Hexagonal SrZn3Cu2 from first principles

This crystal was derived from SrCu5 (P6/mmm) by replacing 60% of the Cu by Zn in an ordered pattern.

Method
Structure relaxed by PBEsol in a DFT program. Relaxed separately: the machine-learned potential PET-OMAD-S and r2SCAN.

Computing times, on virtual CPUs of a shared Intel Xeon (Granite Rapids) server
Method | k-points | One run
PBEsol | 8×8×9 | 20 s on 1 CPU
r2SCAN | 8×8×9 | 49 s on 1 CPU
PET-OMAD-S | n/a | under 1 s on 1 CPU
One run is the wall time to compute the 6-atom cell from scratch, at fixed geometry with those k-points, plus any analysis of its bands, orbitals and charges, which differs between methods.

The density of states is a broadened average over interpolated bands, and can be 20% or more from the value at the Fermi level itself.

Structure
{"space_group": "P6/mmm (No. 191)", "abc_angstrom": [5.371, 5.371, 4.036], "angles": [90, 90, 120], "sites": [["Zn", "3g", 0, 0.5, 0.5], ["Cu", "2c", 0.3333, 0.6667, 0], ["Sr", "1a", 0, 0, 0]]}

Properties
Formation energy (eV/atom): PBEsol gives −0.165, PET-OMAD-S gives −0.174, r2SCAN gives −0.177
Volume per atom (Å³): PBEsol gives 16.80, PET-OMAD-S gives 16.67, r2SCAN gives 17.20
Bulk modulus (GPa): PET-OMAD-S gives 75
Density of states within 0.4 eV of E_F (states/eV per atom): PBEsol gives 0.48, r2SCAN gives 0.46

It has no band gap in PBEsol.

Stability
At 0 K, PBEsol finds no imaginary vibration at the zone centre. Its PBEsol energy of mixing from SrCu5 and SrZn5 in the P6/mmm structure is −24 meV/atom.